Relaxed structures: Sn2GeSiO8

In Sn2GeSiO8, every Sn atom was replaced by Zr, Hf or W. Each began in the structure of Sn2GeSiO8, and the atoms and the lattice relaxed within its symmetry.

Zr2GeSiO8 (Pmmm), unstable to distortion according to a learned potential, relaxed in PBE (VASP):
{"group": "Pmmm", "cell": {"a": 3.052, "b": 6.621, "c": 6.655}, "sites": [["Ge", "1f", 0.5, 0.5, 0], ["O", "2o", 0.5, 0.2125, 0], ["O", "2p", 0.5, 0.3262, 0.5], ["O", "2q", 0, 0, 0.3032], ["O", "2r", 0, 0.5, 0.201], ["Si", "1g", 0, 0.5, 0.5], ["Zr", "1a", 0, 0, 0], ["Zr", "1d", 0.5, 0, 0.5]]}

Hf2GeSiO8 (Pmmm), unstable to distortion according to a learned potential, relaxed in PBE (VASP):
{"group": "Pmmm", "cell": {"a": 3.034, "b": 6.574, "c": 6.615}, "sites": [["Ge", "1f", 0.5, 0.5, 0], ["Hf", "1a", 0, 0, 0], ["Hf", "1d", 0.5, 0, 0.5], ["O", "2o", 0.5, 0.2108, 0], ["O", "2p", 0.5, 0.3247, 0.5], ["O", "2q", 0, 0, 0.303], ["O", "2r", 0, 0.5, 0.2014], ["Si", "1g", 0, 0.5, 0.5]]}
